Relaxed structures: TaSe2

In TaSe2, one Se atom in 24 (site 1 of 2) was replaced by As, I or Bi. All runs used one cell of 36 atoms, in which the atoms and the lattice relaxed.

TaSe2 (P63/mmc), relaxed in PBE+D3(BJ) (VASP):
{"group": "P6_3/mmc", "cell": {"a": 3.432, "c": 24.529}, "sites": [["Se", "4f", "1/3", "2/3", 0.0683], ["Se", "4f", "1/3", "2/3", 0.6817], ["Ta", "2a", 0, 0, 0], ["Ta", "2b", 0, 0, 0.25]]}

TaSe2 (P63/mmc), relaxed in optB88-vdW (CP2K):
{"group": "P6_3/mmc", "cell": {"a": 3.502, "c": 25.528}, "sites": [["Se", "4f", "1/3", "2/3", 0.0648], ["Se", "4f", "1/3", "2/3", 0.6846], ["Ta", "2a", 0, 0, 0], ["Ta", "2b", 0, 0, 0.25]]}

As substituting for Se (site 1 of 2) in TaSe2 (P63/mmc), 1 in 24, relaxed in PBE+D3(BJ) (VASP):
{"group": "P31m", "cell": {"a": 5.946, "c": 24.41}, "sites": [["As", "1a", 0, 0, 0.928], ["Se", "1a", 0, 0, 0.1809], ["Se", "1a", 0, 0, 0.3182], ["Se", "1a", 0, 0, 0.5693], ["Se", "2b", "1/3", "2/3", 0.1811], ["Se", "2b", "1/3", "2/3", 0.3182], ["Se", "2b", "1/3", "2/3", 0.5693], ["Se", "2b", "1/3", "2/3", 0.9302], ["Se", "3c", 0, 0.3313, 0.8202], ["Se", "3c", 0, 0.3326, 0.6832], ["Se", "3c", 0, 0.3334, 0.4321], ["Se", "3c", 0, 0.3364, 0.0667], ["Ta", "3c", 0, 0.6653, 0.7517], ["Ta", "3c", 0, "2/3", 0.2496], ["Ta", "3c", 0, 0.6667, 0.5007], ["Ta", "3c", 0, 0.6738, 0.9979]]}

I substituting for Se (site 1 of 2) in TaSe2 (P63/mmc), 1 in 24, relaxed in PBE+D3(BJ) (VASP):
{"group": "P31m", "cell": {"a": 5.97, "c": 24.754}, "sites": [["I", "1a", 0, 0, 0.9309], ["Se", "1a", 0, 0, 0.1849], ["Se", "1a", 0, 0, 0.3194], ["Se", "1a", 0, 0, 0.5662], ["Se", "2b", "1/3", "2/3", 0.1842], ["Se", "2b", "1/3", "2/3", 0.3192], ["Se", "2b", "1/3", "2/3", 0.5663], ["Se", "2b", "1/3", "2/3", 0.9341], ["Se", "3c", 0, 0.3181, 0.0717], ["Se", "3c", 0, 0.3332, 0.4315], ["Se", "3c", 0, 0.3341, 0.6785], ["Se", "3c", 0, 0.3354, 0.8134], ["Ta", "3c", 0, 0.628, 0.0052], ["Ta", "3c", 0, 0.6664, 0.4989], ["Ta", "3c", 0, 0.6665, 0.2519], ["Ta", "3c", 0, 0.6684, 0.7459]]}

Bi substituting for Se (site 1 of 2) in TaSe2 (P63/mmc), 1 in 24, relaxed in PBE+D3(BJ) (VASP):
{"group": "P31m", "cell": {"a": 5.941, "c": 24.719}, "sites": [["Bi", "1a", 0, 0, 0.0816], ["Se", "1a", 0, 0, 0.4329], ["Se", "1a", 0, 0, 0.6809], ["Se", "1a", 0, 0, 0.8163], ["Se", "2b", "1/3", "2/3", 0.065], ["Se", "2b", "1/3", "2/3", 0.4328], ["Se", "2b", "1/3", "2/3", 0.6808], ["Se", "2b", "1/3", "2/3", 0.8163], ["Se", "3c", 0, 0.6649, 0.1851], ["Se", "3c", 0, 0.6661, 0.3206], ["Se", "3c", 0, 0.6667, 0.5685], ["Se", "3c", 0, 0.6697, 0.9281], ["Ta", "3c", 0, 0.3312, 0.2529], ["Ta", "3c", 0, 0.3335, 0.5006], ["Ta", "3c", 0, 0.3335, 0.7485], ["Ta", "3c", 0, 0.343, 0.995]]}

Bi substituting for Se (site 1 of 2) in TaSe2 (P63/mmc), 1 in 24, relaxed in optB88-vdW (CP2K):
{"group": "P31m", "cell": {"a": 6.071, "c": 25.787}, "sites": [["Bi", "1a", 0, 0, 0.9231], ["Se", "1a", 0, 0, 0.1868], ["Se", "1a", 0, 0, 0.3162], ["Se", "1a", 0, 0, 0.5632], ["Se", "2b", "1/3", "2/3", 0.1868], ["Se", "2b", "1/3", "2/3", 0.3162], ["Se", "2b", "1/3", "2/3", 0.5632], ["Se", "2b", "1/3", "2/3", 0.9402], ["Se", "3c", 0, 0.3325, 0.069], ["Se", "3c", 0, 0.3333, 0.4349], ["Se", "3c", 0, 0.334, 0.6817], ["Se", "3c", 0, 0.3354, 0.8111], ["Ta", "3c", 0, 0.6629, 0.0057], ["Ta", "3c", 0, 0.6666, 0.2515], ["Ta", "3c", 0, 0.6667, 0.4991], ["Ta", "3c", 0, 0.6685, 0.7463]]}
